Relaxed structures: TiTaC2

In TiTaC2, every Ti atom was replaced by V, Zr or Hf. Each began in the structure of TiTaC2, and the atoms and the lattice relaxed within its symmetry.

TiTaC2 (P2/m), relaxed in PBE (Quantum ESPRESSO):
{"group": "P2/m", "cell": {"a": 5.394, "b": 3.122, "c": 7.637, "beta": 90.03}, "sites": [["C", "1a", 0, 0, 0], ["C", "1e", 0.5, 0.5, 0], ["C", "2m", 0.3374, 0, 0.6658], ["C", "2n", 0.1702, 0.5, 0.3327], ["Ta", "1c", 0, 0, 0.5], ["Ta", "2n", 0.1701, 0.5, 0.8363], ["Ti", "1h", 0.5, 0.5, 0.5], ["Ti", "2m", 0.335, 0, 0.17]]}

ZrTaC2 (P2/m), relaxed in PBE (Quantum ESPRESSO):
{"group": "P2/m", "cell": {"a": 5.617, "b": 3.238, "c": 7.928, "beta": 90.13}, "sites": [["C", "1a", 0, 0, 0], ["C", "1e", 0.5, 0.5, 0], ["C", "2m", 0.3197, 0, 0.6703], ["C", "2n", 0.1533, 0.5, 0.3368], ["Ta", "1c", 0, 0, 0.5], ["Ta", "2n", 0.1665, 0.5, 0.8364], ["Zr", "1h", 0.5, 0.5, 0.5], ["Zr", "2m", 0.3323, 0, 0.1692]]}

HfTaC2 (P2/m), held on the lattice of TiTaC2, relaxed in PBE (Quantum ESPRESSO):
{"group": "P2/m", "cell": {"a": 5.394, "b": 3.122, "c": 7.637, "beta": 90.03}, "sites": [["C", "1a", 0, 0, 0], ["C", "1e", 0.5, 0.5, 0], ["C", "2m", 0.3246, 0, 0.6688], ["C", "2n", 0.158, 0.5, 0.3355], ["Hf", "1h", 0.5, 0.5, 0.5], ["Hf", "2m", 0.3329, 0, 0.1692], ["Ta", "1c", 0, 0, 0.5], ["Ta", "2n", 0.1663, 0.5, 0.8366]]}
